Hexagonal Ti4ZnGaN2 from first principles

Ti4ZnGaN2 was derived from Ti2ZnN (P63/mmc) by making a 1 + 1 superlattice of Zn and Ga (0001) planes.

How was it computed?
The geometry is from r2SCAN (VASP, 520 eV cutoff) under symmetry constraints. Values from PBEsol (VASP), the machine-learned potential PET-OMAD-S and SOGGA (VASP) follow a separate relaxation.

Computing times, on virtual CPUs of a shared Intel Xeon server
Method | k-points | One run
r2SCAN (VASP) | 13×13×3 | 3.6 min on 6 CPUs
PBEsol (VASP) | 13×13×3 | 3.9 min on 1 CPU
SOGGA (VASP) | 13×13×3 | 2.7 min on 1 CPU
PET-OMAD-S | n/a | under 1 s on 1 CPU
One run is the wall time to compute the 8-atom cell from scratch, at fixed geometry with those k-points, plus any analysis of its bands, orbitals and charges, which differs between methods.

SOGGA is a GGA for solids, which keeps the gradient expansion to second order. The density of states is a broadened average over interpolated bands, and can be 20% or more from the value at the Fermi level itself.

Where are the atoms?
The crystal is hexagonal (P-6m2). Its primitive cell in POSCAR format:
Ti4ZnGaN2
1.0
3.0037 0 0
-1.5019 2.6013 0
0 0 13.2858
N Ti Ga Zn
2 4 1 1
Direct
0 0 0
0 0 0.5
0.3333 0.6667 0.585
0.6667 0.3333 0.4125
0.6667 0.3333 0.0875
0.3333 0.6667 0.915
0.3333 0.6667 0.25
0.6667 0.3333 0.75

What does the calculation predict?
Formation energy (eV/atom): r2SCAN gives −1.255, PBEsol gives −1.260, PET-OMAD-S gives −1.267, SOGGA gives −1.267
Volume per atom (Å³): r2SCAN gives 12.98, PBEsol gives 12.71, PET-OMAD-S gives 12.65, SOGGA gives 12.62
Bulk modulus (GPa): PET-OMAD-S gives 143
Density of states within 0.4 eV of E_F (states/eV per atom): r2SCAN gives 0.42, PBEsol gives 0.45, SOGGA gives 0.44

It has no band gap in r2SCAN, and the states at the Fermi level are mainly Ti d.

What is known of its stability?
At 0 K, PET-OMAD-S finds no imaginary vibration in a supercell of 32 atoms.